Computed properties of TaNb4C5 (C2/m)

TaNb4C5 was modelled from TaNb4N5 (C2/m; itself made from NbN by substitution) by replacing N by C.

How was it computed?
PBEsol: plane-wave DFT (Quantum ESPRESSO), gave the structure
PET-OMat-S: machine-learned potential, relaxed for itself

Computing times, on virtual CPUs of a shared server
Method | k-points | One run
PBEsol (Quantum ESPRESSO) | 11×11×11 | 3.5 min on 16 CPUs
PET-OMat-S | n/a | under 1 s on 1 CPU
One run is the wall time to compute the 10-atom cell from scratch, at fixed geometry with those k-points, plus any analysis of its bands, orbitals and charges, which differs between methods.

The density of states is a broadened average over interpolated bands, and can be 20% or more from the value at the Fermi level itself. The formation energy's elemental references include diamond-cubic C.

Where are the atoms?
The crystal is monoclinic (C2/m). Its primitive cell in extended XYZ format, in Å:
10
Lattice="0 -3.1424 0 -5.2146 1.5712 0.0003 -1.4219 1.5712 -6.7041" pbc="T T T"
C -4.727 1.571 -2.692
C -4.261 0 -5.35
C -2.376 0 -1.353
C -1.91 -1.571 -4.012
C 0 -1.571 0
Nb -2.845 1.571 -6.048
Nb -0.934 -1.571 -1.998
Nb -5.702 1.571 -4.706
Nb -3.792 -1.571 -0.656
Ta -3.318 0 -3.352

What does the calculation predict?
Formation energy (eV/atom): PBEsol gives −0.649, PET-OMat-S gives −0.549
Volume per atom (Å³): PBEsol gives 10.99, PET-OMat-S gives 11.39
Bulk modulus (GPa): PET-OMat-S gives 290
Density of states at E_F (states/eV per atom): PBEsol gives 0.35

It has no band gap in PBEsol, and the states at the Fermi level are mainly Nb d and C p.

What is known of its stability?
At 0 K, PET-OMat-S finds no imaginary vibration in a supercell of 80 atoms.